Tetragonal FePdMn2N from first principles

FePdMn2N was built from FePdNi2N (P4/mmm) by replacing Ni by Mn.

The geometry is from PBEsol (VASP, 520 eV cutoff) under symmetry constraints. Single-point runs followed with r2SCAN (Quantum ESPRESSO). Values from the machine-learned potential MACE-MPA-0 and TM (VASP) follow a separate relaxation.

Computing times, on virtual CPUs of a shared AMD EPYC server
Method | k-points | One run
PBEsol (VASP) | 9×9×9 | not given
r2SCAN (Quantum ESPRESSO) | 9×9×9 | 5.1 min on 16 CPUs
TM (VASP) | 9×9×9 | not given
MACE-MPA-0 | n/a | under 1 s on 1 CPU
One run is the wall time to compute the 5-atom cell from scratch, at fixed geometry with those k-points, plus any analysis of its bands, orbitals and charges, which differs between methods.

The formation energy's elemental references include antiferromagnetic fcc Mn. TM is Tao and Mo's meta-GGA, which comes from an expansion of the density matrix. The density of states is a broadened average over interpolated bands, and can be 20% or more from the value at the Fermi level itself. The spins were started parallel, and another order may lie lower.

Property | Method and value
Formation energy (eV/atom) | PBEsol gives −0.230, MACE-MPA-0 gives −0.227
Spin moment per atom (μB) | PBEsol gives 1.58, r2SCAN gives 2.11, TM gives 1.99
Volume per atom (Å³) | PBEsol gives 11.18, MACE-MPA-0 gives 11.89
Bulk modulus (GPa) | MACE-MPA-0 gives 143
Density of states at E_F (states/eV per atom) | PBEsol gives 1.05, r2SCAN gives 0.24, TM gives 0.55

It has no band gap in PBEsol, and the states at the Fermi level are mainly Mn d and Fe d. The hybrid HSE06 in the program VASP has no result, as it failed a test of convergence. PBEsol+DMFT in the program w2dynamics has no result, as it moved more charge than its fixed density allows.

At 0 K, MACE-MPA-0 finds no imaginary vibration in a supercell of 40 atoms.

The crystal is tetragonal (P4/mmm). Its primitive cell in fractional coordinates:
a, b, c = 3.859, 3.859, 3.755 Å; α, β, γ = 90°, 90°, 90°
N 0 0 0.5
Fe 0 0 0
Mn 0 0.5 0.5
Mn 0.5 0 0.5
Pd 0.5 0.5 0